Relaxed structures: Mo2S3Te

One point defect at a time was put into Mo2S3Te: Te-on-S antisite (site 2 of 3); Mo vacancy (next to 6 S); Te vacancy. The perfect cell has 36 atoms. Its lattice was held, and the atoms relaxed.

A neutral Te-on-S antisite (site 2 of 3) in Mo2S3Te (P-3m1), 36-atom cell, relaxed in r2SCAN+D3(BJ) (VASP):
{"group": "P31m", "cell": {"a": 5.636, "c": 25.62}, "sites": [["Mo", "1a", 0, 0, 0.3771], ["Mo", "1a", 0, 0, 0.8576], ["Mo", "2b", "1/3", "2/3", 0.3767], ["Mo", "2b", "1/3", "2/3", 0.8575], ["Mo", "3c", 0, 0.3333, 0.1432], ["Mo", "3c", 0, 0.3419, 0.6243], ["S", "1a", 0, 0, 0.2015], ["S", "1a", 0, 0, 0.6813], ["S", "2b", "1/3", "2/3", 0.2016], ["S", "2b", "1/3", "2/3", 0.5644], ["S", "2b", "1/3", "2/3", 0.6845], ["S", "3c", 0, 0.3328, 0.3173], ["S", "3c", 0, 0.3331, 0.7991], ["S", "3c", 0, 0.335, 0.4364], ["Te", "1a", 0, 0, 0.0679], ["Te", "1a", 0, 0, 0.5503], ["Te", "2b", "1/3", "2/3", 0.0679], ["Te", "3c", 0, 0.3334, 0.9327]]}

A neutral Te-on-S antisite (site 2 of 3) in Mo2S3Te (P-3m1), 36-atom cell, relaxed in rev-vdW-DF2 (VASP):
{"group": "P31m", "cell": {"a": 5.639, "c": 25.614}, "sites": [["Mo", "1a", 0, 0, 0.3772], ["Mo", "1a", 0, 0, 0.8577], ["Mo", "2b", "1/3", "2/3", 0.3767], ["Mo", "2b", "1/3", "2/3", 0.8577], ["Mo", "3c", 0, 0.3333, 0.143], ["Mo", "3c", 0, 0.3418, 0.6243], ["S", "1a", 0, 0, 0.2019], ["S", "1a", 0, 0, 0.6819], ["S", "2b", "1/3", "2/3", 0.2019], ["S", "2b", "1/3", "2/3", 0.5639], ["S", "2b", "1/3", "2/3", 0.6851], ["S", "3c", 0, 0.3328, 0.3168], ["S", "3c", 0, 0.3331, 0.7987], ["S", "3c", 0, 0.3351, 0.437], ["Te", "1a", 0, 0, 0.0669], ["Te", "1a", 0, 0, 0.5496], ["Te", "2b", "1/3", "2/3", 0.0669], ["Te", "3c", 0, 0.3334, 0.9337]]}

A neutral Mo vacancy (next to 6 S) in Mo2S3Te (P-3m1), 36-atom cell, relaxed in r2SCAN+D3(BJ) (VASP):
35
Lattice="4.8808 -2.8179 0 0 -5.6358 0 0 0 -25.6197" pbc="T T T"
Te 1.614 -4.694 -23.805
Te 4.867 -4.694 -23.804
Te 3.24 -1.876 -23.805
Mo 4.868 -6.573 -21.872
Mo 3.239 -3.755 -21.872
Mo 1.614 -0.935 -21.872
S 1.614 -4.694 -20.37
S 4.867 -4.694 -20.38
S 3.24 -1.876 -20.376
S 4.824 -6.462 -17.343
S 3.358 -3.771 -17.343
S 1.54 -1.029 -17.343
Mo 3.24 -1.876 -16.186
Mo 4.867 -4.694 -15.526
S 4.751 -6.59 -14.37
S 3.283 -3.645 -14.37
S 1.687 -1.028 -14.37
S 1.614 -4.694 -11.31
S 4.867 -4.694 -11.307
S 3.24 -1.876 -11.302
Mo 4.868 -6.572 -9.779
Mo 3.241 -3.755 -9.779
Mo 1.613 -0.936 -9.779
S 1.614 -4.694 -8.251
S 4.867 -4.694 -8.25
S 3.24 -1.876 -8.25
S 4.867 -6.572 -5.192
S 3.24 -3.754 -5.192
S 1.614 -0.936 -5.192
Mo 1.614 -4.694 -3.694
Mo 4.867 -4.694 -3.694
Mo 3.24 -1.876 -3.694
Te 4.867 -6.572 -1.762
Te 3.24 -3.754 -1.762
Te 1.614 -0.936 -1.762

A neutral Mo vacancy (next to 6 S) in Mo2S3Te (P-3m1), 36-atom cell, relaxed in rev-vdW-DF2 (VASP):
35
Lattice="4.8831 -2.8193 0 0 -5.6385 0 0 0 -25.614" pbc="T T T"
Te 1.614 -4.696 -23.821
Te 4.87 -4.696 -23.82
Te 3.242 -1.877 -23.821
Mo 4.87 -6.576 -21.868
Mo 3.241 -3.756 -21.868
Mo 1.615 -0.936 -21.868
S 1.614 -4.696 -20.353
S 4.87 -4.696 -20.362
S 3.242 -1.877 -20.357
S 4.841 -6.47 -17.345
S 3.347 -3.784 -17.345
S 1.538 -1.014 -17.345
Mo 3.242 -1.877 -16.175
Mo 4.87 -4.696 -15.526
S 4.764 -6.603 -14.356
S 3.271 -3.651 -14.356
S 1.691 -1.014 -14.356
S 1.614 -4.696 -11.329
S 4.87 -4.696 -11.327
S 3.242 -1.877 -11.321
Mo 4.87 -6.575 -9.785
Mo 3.242 -3.757 -9.785
Mo 1.614 -0.937 -9.785
S 1.614 -4.696 -8.244
S 4.87 -4.696 -8.243
S 3.242 -1.877 -8.243
S 4.87 -6.575 -5.198
S 3.242 -3.756 -5.198
S 1.614 -0.937 -5.198
Mo 1.614 -4.696 -3.686
Mo 4.87 -4.696 -3.686
Mo 3.242 -1.877 -3.686
Te 4.87 -6.575 -1.734
Te 3.242 -3.756 -1.734
Te 1.614 -0.937 -1.734

A neutral Te vacancy in Mo2S3Te (P-3m1), 36-atom cell, relaxed in r2SCAN+D3(BJ) (VASP):
{"group": "P31m", "cell": {"a": 5.636, "c": 25.62}, "sites": [["Mo", "1a", 0, 0, 0.381], ["Mo", "1a", 0, 0, 0.8558], ["Mo", "2b", "1/3", "2/3", 0.381], ["Mo", "2b", "1/3", "2/3", 0.8562], ["Mo", "3c", 0, 0.323, 0.1437], ["Mo", "3c", 0, 0.3333, 0.6194], ["S", "1a", 0, 0, 0.2027], ["S", "1a", 0, 0, 0.5598], ["S", "1a", 0, 0, 0.679], ["S", "2b", "1/3", "2/3", 0.2014], ["S", "2b", "1/3", "2/3", 0.5598], ["S", "2b", "1/3", "2/3", 0.679], ["S", "3c", 0, 0.3333, 0.4406], ["S", "3c", 0, 0.3334, 0.3214], ["S", "3c", 0, 0.3338, 0.7977], ["Te", "2b", "1/3", "2/3", 0.0682], ["Te", "3c", 0, 0.3321, 0.9315]]}

A neutral Te vacancy in Mo2S3Te (P-3m1), 36-atom cell, relaxed in rev-vdW-DF2 (VASP):
{"group": "P31m", "cell": {"a": 5.639, "c": 25.614}, "sites": [["Mo", "1a", 0, 0, 0.3809], ["Mo", "1a", 0, 0, 0.8557], ["Mo", "2b", "1/3", "2/3", 0.3809], ["Mo", "2b", "1/3", "2/3", 0.8562], ["Mo", "3c", 0, 0.3237, 0.1438], ["Mo", "3c", 0, 0.3333, 0.6193], ["S", "1a", 0, 0, 0.2034], ["S", "1a", 0, 0, 0.5592], ["S", "1a", 0, 0, 0.6795], ["S", "2b", "1/3", "2/3", 0.202], ["S", "2b", "1/3", "2/3", 0.5592], ["S", "2b", "1/3", "2/3", 0.6794], ["S", "3c", 0, 0.3333, 0.441], ["S", "3c", 0, 0.3333, 0.3207], ["S", "3c", 0, 0.3339, 0.7971], ["Te", "2b", "1/3", "2/3", 0.0676], ["Te", "3c", 0, 0.332, 0.9323]]}
